Relaxed structures: NbPdSi

Films of NbPdSi with (001) faces were cut to different thicknesses. Each has the bulk's composition, and bare surfaces. Indices refer to the conventional cell of the ordered crystal (Pnma). The in-plane lattice was held at the bulk's, and all atoms relaxed.

NbPdSi (Pnma), relaxed in PBE (Quantum ESPRESSO):
{"group": "Pnma", "cell": {"a": 6.483, "b": 3.776, "c": 7.497}, "sites": [["Nb", "4c", 0.0274, 0.75, 0.6638], ["Pd", "4c", 0.1486, 0.75, 0.0627], ["Si", "4c", 0.2319, 0.25, 0.8697]]}

The (001) surface of NbPdSi (Pnma), 3.7 Å film, relaxed in PBE (Quantum ESPRESSO):
6
Lattice="6.4826 0 0 0 3.7759 0 0 0 15.4572" pbc="T T F"
Si 1.849 2.832 6.666
Nb 6.305 0.944 6.799
Pd 4.168 2.832 7.36
Pd 2.314 0.944 8.097
Nb 0.177 2.832 8.658
Si 4.634 0.944 8.791

The (001) surface of NbPdSi (Pnma), 7.5 Å film, relaxed in PBE (Quantum ESPRESSO):
12
Lattice="6.4826 0 0 0 3.7759 0 0 0 19.2049" pbc="T T F"
Nb 6.348 0.944 6.698
Si 1.736 2.832 6.658
Pd 4.186 2.832 7.234
Pd 2.292 0.944 8.174
Si 4.701 0.944 8.732
Nb 0.185 2.832 8.916
Nb 3.426 2.832 10.288
Si 1.459 0.944 10.473
Pd 5.534 0.944 11.031
Pd 0.945 2.832 11.971
Nb 3.107 0.944 12.507
Si 4.977 2.832 12.547

The (001) surface of NbPdSi (Pnma), 11.2 Å film, relaxed in PBE (Quantum ESPRESSO):
18
Lattice="6.4826 0 0 0 3.7759 0 0 0 22.9525" pbc="T T F"
Si 1.739 2.832 6.641
Nb 6.353 0.944 6.699
Pd 4.171 2.832 7.23
Pd 2.288 0.944 8.183
Si 4.701 0.944 8.711
Nb 0.19 2.832 8.896
Nb 3.422 2.832 10.232
Si 1.508 0.944 10.483
Pd 5.525 0.944 11.017
Pd 0.958 2.832 11.935
Si 4.975 2.832 12.47
Nb 3.061 0.944 12.72
Nb 6.292 0.944 14.056
Si 1.782 2.832 14.242
Pd 4.195 2.832 14.77
Pd 2.311 0.944 15.722
Si 4.743 0.944 16.312
Nb 0.13 2.832 16.254

The (001) surface of NbPdSi (Pnma), 15.0 Å film, relaxed in PBE (Quantum ESPRESSO):
24
Lattice="6.4826 0 0 0 3.7759 0 0 0 26.7002" pbc="T T F"
Si 1.736 2.832 6.642
Nb 6.35 0.944 6.703
Pd 4.17 2.832 7.234
Pd 2.288 0.944 8.18
Si 4.701 0.944 8.707
Nb 0.194 2.832 8.896
Nb 3.422 2.832 10.227
Si 1.516 0.944 10.483
Pd 5.525 0.944 11.016
Pd 0.96 2.832 11.938
Si 4.974 2.832 12.457
Nb 3.059 0.944 12.71
Nb 6.301 0.944 13.99
Si 1.733 2.832 14.243
Pd 4.201 2.832 14.762
Pd 2.283 0.944 15.684
Si 4.758 0.944 16.217
Nb 0.181 2.832 16.473
Nb 3.435 2.832 17.804
Si 1.459 0.944 17.993
Pd 5.529 0.944 18.52
Pd 0.929 2.832 19.467
Nb 3.109 0.944 19.997
Si 4.977 2.832 20.058
